Hexagonal Ta3CoPt2Al3 from first principles

The starting structure is that of ZrPtGa (P-62c), with the Pt on one of its sites replaced by Co, Zr replaced by Ta, and Ga replaced by Al.

Method
VASP relaxed the atoms and the lattice in PBE, with PBE PAW potentials (Al, Co, Ta_pv, Pt), a 520 eV cutoff, Gaussian smearing of 0.1 eV and 5×5×4 k-points along the computed cell's own vectors. The spins are collinear and spin–orbit coupling is left out, so no moment has an orbital part. An atom's moment is the part within a sphere round it, so the atoms' moments needn't add up to the cell's.

Computing times, on virtual CPUs of a shared server
Method | k-points | Work | Runs | Total CPU time
PBE (VASP) | 5×5×4 | 1 cell of 18 atoms, relaxed | 4 | 46 min
A total includes any relaxation, mostly from another method's geometry, and further runs for band edges, spin states, other properties or references, whose cells and meshes can differ.

The PBE formation energy is against the pure elements, each relaxed by the same method, and has no fitted corrections. In a test on known compounds, such values lay typically 0.05 eV per atom from measured enthalpies, and over 0.18 in one case of ten. It doesn't show whether the crystal is stable against other compounds.

Structure
The crystal is hexagonal (P-62c). Its 18-atom cell in extended XYZ format, in Å:
18
Lattice="6.9357 0 0 -3.4678 6.0065 0 0 0 6.7923" pbc="T T T"
Al 1.764 0 0
Al 2.586 4.479 0
Al -0.882 1.528 0
Al 2.586 4.479 3.396
Al 1.764 0 3.396
Al -0.882 1.528 3.396
Co 0 0 5.094
Co 0 0 1.698
Ta 1.164 2.41 5.094
Ta -1.963 3.793 5.094
Ta 0.798 5.81 5.094
Ta 4.266 0.197 1.698
Ta 4.632 3.596 1.698
Ta 1.505 2.213 1.698
Pt 3.468 2.002 6.492
Pt 3.468 2.002 3.696
Pt 0 4.004 3.096
Pt 0 4.004 0.3

Spin moments in μB, in the same order of atoms:
PBE: 0.00 0.00 0.00 0.00 0.00 0.00 0.00 0.00 0.00 0.00 0.00 0.00 0.00 0.00 0.00 0.00 0.00 0.00

Results
Property | Method and value
Net spin moment of the 18-atom cell | PBE gives 0.00 μB
Formation energy | PBE gives −0.557 eV/atom
Volume | PBE gives 15.72 Å³ per atom

In PBE the state given has no atom with a moment of 0.1 μB or more, and no gap or one of under 0.1 eV. Its spins started with sizes of 2.5 μB on Co. The crystal was first relaxed from a start with parallel spins, and one other pattern of signs was then tried at that geometry. That ended with much the same moments as the first. An order that wasn't tried may lie lower. The relaxation kept the symmetry of the atoms and their starting spins. Any distortions of under 0.02 Å were then averaged out.